Crystal record: CaIrN (P42/mmc)

CaIrN was derived from CaRhN (P42/mmc) by replacing Rh by Ir.

How was it computed?
Our DFT code relaxed the cell in r2SCAN, with our DFT code's soft PAW datasets, plane waves to 500 eV, Gaussian smearing of 0.1 eV. A copy was also relaxed with the hybrid HSE06 (our DFT code) and PBEsol (our DFT code).

Computing times, on virtual CPUs of a shared AMD EPYC server
Method | k-points | One run
r2SCAN (our DFT code) | 9×9×5 | 29 s on 1 CPU
r2SCAN (VASP) | 9×9×5 | not given
PBEsol (our DFT code) | 9×9×5 | 12 s on 1 CPU
SCAN+rVV10 (VASP) | 9×9×5 | not given
r2SCAN+SOC (our DFT code) | 9×9×5 | 48 s on 1 CPU
HSE06 (our DFT code) | 7×7×4 | 45 s on 2 CPUs
HISS (our DFT code) | 7×7×4 | 56 s on 2 CPUs
One run is the wall time to compute the 6-atom cell from scratch, at fixed geometry with those k-points, plus any analysis of its bands, orbitals and charges, which differs between methods.

HSE06 tends to make a metal's bands too wide and its moments too large, so a GGA is often nearer to measurement. The density of states is a broadened average over interpolated bands, and can be 20% or more from the value at the Fermi level itself.

Where are the atoms?
data_CaIrN
_symmetry_space_group_name_H-M 'P42/mmc'
_symmetry_Int_Tables_number 131
_cell_length_a 3.751
_cell_length_b 3.751
_cell_length_c 6.825
_cell_angle_alpha 90
_cell_angle_beta 90
_cell_angle_gamma 90
loop_
_atom_site_label
_atom_site_fract_x
_atom_site_fract_y
_atom_site_fract_z
N1 0 0.5 0
Ca1 0 0 0.25
Ir1 0.5 0.5 0

What is known of its stability?
At 0 K, PBEsol finds no imaginary vibration at the zone centre, though the machine-learned potential PET-OMAD-S finds it unstable, with imaginary vibration in a supercell of 48 atoms (down to 50i cm⁻¹).

What does the calculation predict?
Formation energy (eV/atom): r2SCAN gives −0.748, HSE06 gives −0.625, PBEsol gives −0.678
Volume per atom (Å³): r2SCAN gives 16.00, HSE06 gives 16.62, PBEsol gives 15.50
Bulk modulus (GPa): HSE06 gives 127, PBEsol gives 115
Density of states at E_F (states/eV per atom): r2SCAN gives 0.39, HSE06 gives 0.23, PBEsol gives 0.39
Shear modulus (GPa): HSE06 gives 63
Debye temperature from elasticity (K): HSE06 gives 361

It has no band gap in r2SCAN. It has none in HSE06 or HISS either.